Relaxed structures: Sn3As2S6

Films of Sn3As2S6 with (10-11) faces were cut to different thicknesses. Each has the bulk's composition, and bare surfaces. Indices refer to the conventional cell of the ordered crystal (P-3). The in-plane lattice was held at the bulk's, and all atoms relaxed.

Sn3As2S6 (P-3), relaxed in HSE06:
{"group": "P-3", "cell": {"a": 7.027, "c": 6.641}, "sites": [["As", "2d", "1/3", "2/3", 0.9066], ["S", "6g", 0.0925, 0.3643, 0.732], ["Sn", "1a", 0, 0, 0], ["Sn", "2d", "1/3", "2/3", 0.419]]}

Sn3As2S6 (P-3), relaxed in r2SCAN:
{"group": "P-3", "cell": {"a": 6.991, "c": 6.647}, "sites": [["As", "2d", "1/3", "2/3", 0.905], ["S", "6g", 0.0914, 0.361, 0.7298], ["Sn", "1a", 0, 0, 0], ["Sn", "2d", "1/3", "2/3", 0.4133]]}

The (10-11) surface of Sn3As2S6 (P-3), 4.4 Å film, relaxed in HSE06:
11
Lattice="9.67 0.0105 0 -2.559 6.5426 0 0 0 16.3108" pbc="T T F"
S -0.178 0.59 6.726
As 2.098 0.876 7.009
Sn 7.766 2.846 7.049
S 5.781 0.94 7.395
S -0.157 5.392 7.959
Sn 2.571 4.777 8.155
S 5.3 4.163 8.352
S 1.92 2.073 8.916
Sn -0.064 0.167 9.262
As 5.604 2.136 9.302
S 7.879 2.422 9.584

The (10-11) surface of Sn3As2S6 (P-3), 4.4 Å film, relaxed in PBEsol:
11
Lattice="9.5059 0.0029 0 -2.5206 6.4443 0 0 0 16.3108" pbc="T T F"
S -0.12 0.664 6.72
As 2.207 0.801 7.045
Sn 7.653 2.878 7.099
S 5.456 0.973 7.359
S -0.203 5.164 8.024
Sn 2.524 4.702 8.155
S 5.251 4.241 8.286
S 2.113 1.987 8.951
Sn 9.421 0.086 9.212
As 5.361 2.159 9.266
S 7.688 2.297 9.591

The (10-11) surface of Sn3As2S6 (P-3), 4.4 Å film, relaxed in r2SCAN:
11
Lattice="9.6482 0.0208 0 -2.5462 6.5098 0 0 0 16.3108" pbc="T T F"
S -0.19 0.583 6.734
As 2.104 0.869 7.021
Sn 7.778 2.847 7.031
S 5.751 0.954 7.373
S -0.147 5.333 7.955
Sn 2.571 4.758 8.155
S 5.288 4.183 8.355
S 1.936 2.053 8.938
Sn 9.558 0.18 9.28
As 5.583 2.138 9.29
S 7.878 2.424 9.577

The (10-11) surface of Sn3As2S6 (P-3), 8.8 Å film, relaxed in HSE06:
22
Lattice="9.67 0.0105 0 -2.559 6.5426 0 0 0 20.7227" pbc="T T F"
S -0.033 0.644 6.834
As 2.111 1.264 7.219
S 6.204 1.356 7.237
Sn 8.372 2.811 7.468
Sn 2.787 5.035 8.064
S 5.511 4.451 8.501
S 0.032 6.024 8.486
S 1.644 2.722 8.908
As 5.529 2.289 9.153
Sn -2.47 6.361 9.614
S 7.593 2.136 10.083
S 2.679 5.654 10.64
Sn 3.073 1.418 11.109
As 4.744 5.501 11.57
S -1.041 5.057 11.815
S 0.571 1.755 12.237
S 4.762 3.339 12.221
Sn 7.486 2.754 12.659
Sn 1.901 4.979 13.254
S 4.068 6.434 13.486
As -1.508 6.516 13.504
S 3.195 0.592 13.888

The (10-11) surface of Sn3As2S6 (P-3), 8.8 Å film, relaxed in PBEsol:
22
Lattice="9.5059 0.0029 0 -2.5206 6.4443 0 0 0 20.7227" pbc="T T F"
S -0.098 0.606 6.867
As 2.046 1.282 7.224
S 6.037 1.245 7.332
Sn 8.289 2.826 7.687
Sn 2.808 5.035 7.963
S 0.099 5.902 8.426
S 5.481 4.371 8.523
S 1.46 2.673 8.957
As 5.361 2.207 9.255
Sn -2.381 6.338 9.611
S 7.446 2.01 10.191
S 2.646 5.652 10.531
Sn 2.967 1.322 11.112
As 4.732 5.455 11.468
S -0.873 4.986 11.766
S 4.611 3.292 12.2
S 0.488 1.757 12.297
Sn 7.285 2.627 12.76
Sn 1.804 4.836 13.036
S 4.056 6.418 13.391
As -1.459 6.377 13.499
S 3.206 0.609 13.856

The (10-11) surface of Sn3As2S6 (P-3), 8.8 Å film, relaxed in r2SCAN:
22
Lattice="9.6482 0.0208 0 -2.5462 6.5098 0 0 0 20.7227" pbc="T T F"
S -0.024 0.631 6.822
As 2.121 1.271 7.222
S 6.182 1.343 7.229
Sn 8.364 2.807 7.476
Sn 2.775 5.025 8.042
S 5.505 4.451 8.484
S 0.058 5.983 8.477
S 1.624 2.724 8.926
As 5.504 2.281 9.147
Sn -2.456 6.309 9.612
S 7.576 2.125 10.089
S 2.682 5.64 10.633
Sn 3.066 1.435 11.111
As 4.754 5.484 11.576
S -1.014 5.02 11.797
S 0.552 1.761 12.246
S 4.753 3.314 12.239
Sn 7.483 2.74 12.68
Sn 1.894 4.958 13.247
S 4.076 6.423 13.494
As -1.512 6.473 13.5
S 3.18 0.604 13.901

The (10-11) surface of Sn3As2S6 (P-3), 13.2 Å film, relaxed in HSE06:
33
Lattice="9.67 0.0105 0 -2.559 6.5426 0 0 0 25.1347" pbc="T T F"
S 0.049 0.723 6.935
As 2.286 0.798 7.084
Sn 7.993 3.504 7.208
S 5.832 0.996 7.379
Sn 2.8 4.924 7.866
S -0.047 5.351 8.232
S 5.62 4.272 8.413
S 2.329 2.057 8.972
As 5.761 2.186 9.22
Sn 0.278 0.381 9.523
S 8.007 2.506 9.67
S 2.538 5.346 10.414
As 4.588 5.734 11.297
Sn 3.965 1.307 11.499
S -0.518 5.486 12.232
S 4.901 3.892 12.537
S 0.832 2.122 12.597
Sn 7.702 3.012 12.567
S 6.251 0.528 12.903
Sn 1.768 4.708 13.636
As 1.146 0.28 13.838
S 3.195 0.668 14.721
S 7.396 3.518 15.465
Sn 5.455 5.633 15.612
As -0.027 3.828 15.914
S 3.404 3.957 16.163
S 0.113 1.742 16.722
S 5.781 0.663 16.903
Sn 2.933 1.09 17.269
S -0.099 5.018 17.755
Sn 7.411 2.52 17.927
As 3.447 5.216 18.051
S 5.684 5.291 18.2

The (10-11) surface of Sn3As2S6 (P-3), 13.2 Å film, relaxed in PBEsol:
33
Lattice="9.5059 0.0029 0 -2.5206 6.4443 0 0 0 25.1347" pbc="T T F"
S 0.084 0.815 7.053
As 2.375 0.81 7.25
Sn 7.978 3.106 7.292
S 5.669 1.098 7.455
Sn 2.883 4.857 7.977
S -0.054 5.243 8.365
S 5.528 4.377 8.597
S 2.394 2.066 9.161
As 5.55 2.233 9.377
Sn 0.322 0.171 9.656
S 7.844 2.375 9.804
S 2.515 5.388 10.481
As 4.586 5.738 11.392
Sn 3.658 1.263 11.598
S -0.532 5.38 12.056
S 0.829 2.075 12.531
Sn 7.569 2.96 12.567
S 4.802 3.842 12.604
S 6.164 0.537 13.079
Sn 1.973 4.655 13.537
As 1.046 0.18 13.743
S 3.116 0.53 14.654
S 7.293 3.545 15.331
Sn 5.31 5.747 15.478
As 0.082 3.685 15.758
S 3.237 3.852 15.973
S 0.103 1.541 16.538
S 5.685 0.675 16.769
Sn 2.749 1.061 17.158
S -0.038 4.819 17.68
Sn 7.16 2.815 17.843
As 3.257 5.107 17.884
S 5.547 5.103 18.082

The (10-11) surface of Sn3As2S6 (P-3), 13.2 Å film, relaxed in r2SCAN:
33
Lattice="9.6482 0.0208 0 -2.5462 6.5098 0 0 0 25.1347" pbc="T T F"
S 0.067 0.847 6.942
As 2.326 0.853 7.102
Sn 8.105 3.432 7.186
S 5.861 1.046 7.377
Sn 2.915 4.924 7.852
S -0.03 5.354 8.237
S 5.624 4.34 8.419
S 2.37 2.083 9.017
As 5.762 2.241 9.226
Sn 0.291 0.374 9.541
S 8.023 2.554 9.689
S 2.573 5.36 10.393
As 4.613 5.75 11.341
Sn 3.933 1.284 11.462
S -0.496 5.451 12.171
S 0.823 2.11 12.584
Sn 7.687 3.007 12.567
S 4.903 3.883 12.551
S 6.223 0.542 12.963
Sn 1.794 4.709 13.673
As 1.113 0.242 13.794
S 3.154 0.633 14.741
S 7.352 3.46 15.446
Sn 5.435 5.618 15.593
As -0.035 3.751 15.908
S 3.356 3.91 16.117
S 0.103 1.653 16.716
S 5.757 0.638 16.897
Sn 2.812 1.068 17.282
S -0.134 4.947 17.758
Sn 7.27 2.582 17.949
As 3.401 5.14 18.033
S 5.66 5.146 18.192
